Relaxed structures: WMo2

Hydrostatic pressure was applied to WMo2. The atoms and the lattice relaxed at each pressure.

WMo2 (P-1), relaxed in r2SCAN (VASP):
{"group": "P-1", "cell": {"a": 2.739, "b": 5.245, "c": 6.884, "alpha": 78.01, "beta": 82.38, "gamma": 79.97}, "sites": [["Mo", "2i", 0.2514, 0.2499, 0.5], ["Mo", "2i", 0.4175, 0.4166, 0.8333], ["W", "2i", 0.0843, 0.0832, 0.1669]]}

WMo2 (P-1), relaxed in PBEsol (VASP):
{"group": "P-1", "cell": {"a": 2.719, "b": 5.212, "c": 6.842, "alpha": 77.98, "beta": 82.35, "gamma": 79.93}, "sites": [["Mo", "2i", 0.2513, 0.25, 0.4999], ["Mo", "2i", 0.4175, 0.4166, 0.8331], ["W", "2i", 0.0842, 0.0832, 0.167]]}

WMo2 (P-1), relaxed in optPBE-vdW (VASP):
{"group": "P-1", "cell": {"a": 2.752, "b": 5.273, "c": 6.922, "alpha": 77.98, "beta": 82.35, "gamma": 79.92}, "sites": [["Mo", "2i", 0.2511, 0.25, 0.4999], ["Mo", "2i", 0.4175, 0.4166, 0.8332], ["W", "2i", 0.0842, 0.0832, 0.167]]}

WMo2 (P-1), at 5 GPa, relaxed in r2SCAN (VASP):
{"group": "P-1", "cell": {"a": 2.723, "b": 5.216, "c": 6.846, "alpha": 78.0, "beta": 82.38, "gamma": 79.97}, "sites": [["Mo", "2i", 0.2515, 0.25, 0.5], ["Mo", "2i", 0.4176, 0.4166, 0.8332], ["W", "2i", 0.0843, 0.0832, 0.1669]]}

WMo2 (P-1), at 5 GPa, relaxed in PBEsol (VASP):
{"group": "P-1", "cell": {"a": 2.704, "b": 5.184, "c": 6.805, "alpha": 77.99, "beta": 82.35, "gamma": 79.91}, "sites": [["Mo", "2i", 0.2513, 0.2501, 0.4999], ["Mo", "2i", 0.4176, 0.4167, 0.833], ["W", "2i", 0.0842, 0.0833, 0.1671]]}

WMo2 (P-1), at 5 GPa, relaxed in optPBE-vdW (VASP):
{"group": "P-1", "cell": {"a": 2.736, "b": 5.242, "c": 6.881, "alpha": 77.98, "beta": 82.34, "gamma": 79.91}, "sites": [["Mo", "2i", 0.2512, 0.2501, 0.5], ["Mo", "2i", 0.4175, 0.4166, 0.8331], ["W", "2i", 0.0842, 0.0832, 0.1671]]}

WMo2 (P-1), at 10 GPa, relaxed in r2SCAN (VASP):
{"group": "P-1", "cell": {"a": 2.709, "b": 5.189, "c": 6.811, "alpha": 77.99, "beta": 82.37, "gamma": 79.96}, "sites": [["Mo", "2i", 0.2515, 0.2501, 0.5], ["Mo", "2i", 0.4176, 0.4167, 0.8332], ["W", "2i", 0.0843, 0.0832, 0.167]]}

WMo2 (P-1), at 10 GPa, relaxed in PBEsol (VASP):
{"group": "P-1", "cell": {"a": 2.691, "b": 5.158, "c": 6.77, "alpha": 77.99, "beta": 82.35, "gamma": 79.91}, "sites": [["Mo", "2i", 0.2514, 0.2502, 0.4999], ["Mo", "2i", 0.4176, 0.4167, 0.833], ["W", "2i", 0.0843, 0.0833, 0.1671]]}

WMo2 (P-1), at 10 GPa, relaxed in optPBE-vdW (VASP):
{"group": "P-1", "cell": {"a": 2.721, "b": 5.213, "c": 6.844, "alpha": 77.98, "beta": 82.34, "gamma": 79.9}, "sites": [["Mo", "2i", 0.2512, 0.2502, 0.5], ["Mo", "2i", 0.4176, 0.4167, 0.8331], ["W", "2i", 0.0842, 0.0833, 0.1671]]}

WMo2 (P-1), at 15 GPa, relaxed in r2SCAN (VASP):
{"group": "P-1", "cell": {"a": 2.696, "b": 5.164, "c": 6.778, "alpha": 77.98, "beta": 82.36, "gamma": 79.94}, "sites": [["Mo", "2i", 0.2516, 0.2501, 0.5], ["Mo", "2i", 0.4176, 0.4167, 0.8331], ["W", "2i", 0.0844, 0.0832, 0.167]]}

WMo2 (P-1), at 15 GPa, relaxed in PBEsol (VASP):
{"group": "P-1", "cell": {"a": 2.678, "b": 5.133, "c": 6.738, "alpha": 78.0, "beta": 82.35, "gamma": 79.9}, "sites": [["Mo", "2i", 0.2515, 0.2503, 0.5], ["Mo", "2i", 0.4176, 0.4168, 0.8329], ["W", "2i", 0.0843, 0.0833, 0.1672]]}

WMo2 (P-1), at 15 GPa, relaxed in optPBE-vdW (VASP):
{"group": "P-1", "cell": {"a": 2.707, "b": 5.186, "c": 6.808, "alpha": 77.99, "beta": 82.34, "gamma": 79.89}, "sites": [["Mo", "2i", 0.2513, 0.2503, 0.5], ["Mo", "2i", 0.4176, 0.4167, 0.833], ["W", "2i", 0.0842, 0.0833, 0.1672]]}
